Relaxed structures: SnS

Sheets with different numbers of (100) layers were taken from layered SnS, stacked as in the bulk. Each sheet stands free in vacuum, and its atoms and in-plane lattice relaxed.

A sheet of SnS (Pnma), 1 layer, relaxed in rev-vdW-DF2 (VASP):
4
Lattice="4.0535 0 0 0 4.2002 0 0 0 15.9402" pbc="T T F"
Sn 3.04 3.746 6.497
S 1.013 1.923 6.873
S 3.04 4.023 9.067
Sn 1.013 1.646 9.443

A sheet of SnS (Pnma), 2 layers, relaxed in rev-vdW-DF2 (VASP):
8
Lattice="4.0442 0 0 0 4.2591 0 0 0 21.6472" pbc="T T F"
Sn 3.033 3.852 6.547
S 1.011 2.045 6.859
S 3.033 4.172 9.137
Sn 1.011 1.7 9.454
Sn 3.033 2.559 12.193
S 1.011 0.087 12.511
S 3.033 2.214 14.789
Sn 1.011 0.407 15.1

A sheet of SnS (Pnma), 3 layers, relaxed in rev-vdW-DF2 (VASP):
12
Lattice="4.0373 0 0 0 4.2757 0 0 0 27.3543" pbc="T T F"
Sn 3.028 3.824 6.563
S 1.009 2.022 6.875
S 3.028 4.157 9.155
Sn 1.009 1.668 9.472
Sn 3.028 2.579 12.213
S 1.009 0.073 12.524
S 3.028 2.211 14.831
Sn 1.009 0.441 15.141
Sn 3.028 3.806 17.882
S 1.009 2.019 18.199
S 3.028 4.159 20.479
Sn 1.009 1.686 20.791

A sheet of SnS (Pnma), 5 layers, relaxed in rev-vdW-DF2 (VASP):
20
Lattice="4.0317 0 0 0 4.2907 0 0 0 38.7684" pbc="T T F"
Sn 3.024 3.844 6.606
S 1.008 2.041 6.916
S 3.024 4.184 9.197
Sn 1.008 1.68 9.513
Sn 3.024 2.614 12.25
S 1.008 0.092 12.562
S 3.024 2.236 14.87
Sn 1.008 0.467 15.183
Sn 3.024 3.783 17.917
S 1.008 2.015 18.229
S 3.024 4.16 20.539
Sn 1.008 1.637 20.851
Sn 3.024 2.612 23.586
S 1.008 0.091 23.898
S 3.024 2.237 26.206
Sn 1.008 0.468 26.518
Sn 3.024 3.826 29.255
S 1.008 2.038 29.571
S 3.024 4.186 31.853
Sn 1.008 1.698 32.162
